Relaxed structures: TaN

In TaN, every Ta atom was replaced by Nb or Mo. Each began in the structure of TaN, and the atoms and the lattice relaxed within its symmetry.

NbN (P-62m), relaxed in PBE (GPAW):
{"group": "P-62m", "cell": {"a": 5.225, "c": 2.911}, "sites": [["N", "3f", 0, 0.3908, 0], ["Nb", "1a", 0, 0, 0], ["Nb", "2d", "1/3", "2/3", 0.5]]}

NbN (P-62m), relaxed in PW91 (SIESTA):
{"group": "P-62m", "cell": {"a": 5.251, "c": 2.919}, "sites": [["N", "3f", 0, 0.3905, 0], ["Nb", "1a", 0, 0, 0], ["Nb", "2d", "1/3", "2/3", 0.5]]}

MoN (P-62m), relaxed in PBE (GPAW):
{"group": "P-62m", "cell": {"a": 5.143, "c": 2.847}, "sites": [["Mo", "1a", 0, 0, 0], ["Mo", "2d", "1/3", "2/3", 0.5], ["N", "3f", 0, 0.3854, 0]]}

MoN (P-62m), relaxed in SCAN (VASP):
{"group": "P-62m", "cell": {"a": 5.132, "c": 2.835}, "sites": [["Mo", "1a", 0, 0, 0], ["Mo", "2d", "1/3", "2/3", 0.5], ["N", "3f", 0, 0.3854, 0]]}

MoN (P-62m), relaxed in PW91 (SIESTA):
{"group": "P-62m", "cell": {"a": 5.167, "c": 2.852}, "sites": [["Mo", "1a", 0, 0, 0], ["Mo", "2d", "1/3", "2/3", 0.5], ["N", "3f", 0, 0.3852, 0]]}

MoN (P-62m), held on the lattice of TaN, relaxed in PBE (GPAW):
{"group": "P-62m", "cell": {"a": 5.228, "c": 2.924}, "sites": [["Mo", "1a", 0, 0, 0], ["Mo", "2d", "1/3", "2/3", 0.5], ["N", "3f", 0, 0.3822, 0]]}

MoN (P-62m), held on the lattice of TaN, relaxed in PW91 (SIESTA):
{"group": "P-62m", "cell": {"a": 5.231, "c": 2.922}, "sites": [["Mo", "1a", 0, 0, 0], ["Mo", "2d", "1/3", "2/3", 0.5], ["N", "3f", 0, 0.3828, 0]]}
